Computed properties of RhCo (P63/mmc)

The starting structure is that of Co (P6_3/mmc), with half of the Co replaced by Rh in one ordered arrangement.

Method
Structure relaxed by PBE in the program VASP. Relaxed separately: the machine-learned potential MACE-MPA-0.

Computing times, on virtual CPUs of a shared server
Method | k-points | One run
PBE (VASP) | 18×18×5 | 4.8 min on 1 CPU
MACE-MPA-0 | n/a | under 1 s on 1 CPU
One run is the wall time to compute the 4-atom cell from scratch, at fixed geometry with those k-points, plus any analysis of its bands, orbitals and charges, which differs between methods.

The density of states is a broadened average over interpolated bands, and can be 20% or more from the value at the Fermi level itself. The Fermi velocity is from interpolated bands, which at times puts it 10 to 20% too low. Bulk RhCo was computed with parallel spins. At its relaxed geometry under PBE, the lower of two antiparallel starts ends within 15 meV per magnetic atom, so the true order is left open.

Properties
Property | Method and value
Formation energy (eV/atom) | PBE gives 0.065, MACE-MPA-0 gives 0.065
Spin moment per atom (μB) | PBE gives 1.26
Volume per atom (Å³) | PBE gives 12.86, MACE-MPA-0 gives 12.92
Bulk modulus (GPa) | MACE-MPA-0 gives 223
Density of states at E_F (states/eV per atom) | PBE gives 1.38
Mean Fermi velocity (10⁵ m/s) | PBE gives 2.9

It has no band gap in PBE, and the states at the Fermi level are mainly Co d and Rh d.

Experiment
A sample of this composition has been made, with a cell that fits Fm-3m (Koester and Horn, 1952).

Stability
At 0 K, MACE-MPA-0 finds no imaginary vibration in a supercell of 64 atoms. In PBE it is unstable against its elements.

Structure
The crystal is hexagonal (P63/mmc). Its primitive cell in extended XYZ format, in Å:
4
Lattice="2.6575 0 0 -1.3287 2.3014 0 0 0 8.4075" pbc="T T T"
Co 0 0 0
Co 0 0 4.204
Rh 0 1.534 2.102
Rh 1.329 0.767 6.306